Relaxed structures: ScSbSe2Te

In ScSbSe2Te, every Sb atom was replaced by As, In or Bi. Each began in the structure of ScSbSe2Te, and the atoms and the lattice relaxed within its symmetry.

ScAsSe2Te (R3m), relaxed in PBE+D3(BJ) (VASP):
{"group": "R3m", "cell": {"a": 3.873, "c": 27.734}, "sites": [["As", "3a", 0, 0, 0.4023], ["Sc", "3a", 0, 0, 0.6086], ["Se", "3a", 0, 0, 0.0007], ["Se", "3a", 0, 0, 0.2241], ["Te", "3a", 0, 0, 0.7933]]}

ScBiSe2Te (R3m), relaxed in PBE+D3(BJ) (VASP):
{"group": "R3m", "cell": {"a": 4.028, "c": 28.934}, "sites": [["Bi", "3a", 0, 0, 0.5984], ["Sc", "3a", 0, 0, 0.3937], ["Se", "3a", 0, 0, 0.0053], ["Se", "3a", 0, 0, 0.7726], ["Te", "3a", 0, 0, 0.2009]]}

ScAsSe2Te (R3m), held on the lattice of ScSbSe2Te, relaxed in PBE+D3(BJ) (VASP):
{"group": "R3m", "cell": {"a": 3.979, "c": 28.595}, "sites": [["As", "3a", 0, 0, 0.6002], ["Sc", "3a", 0, 0, 0.3899], ["Se", "3a", 0, 0, 0.7706], ["Se", "3a", 0, 0, 0.9985], ["Te", "3a", 0, 0, 0.2117]]}
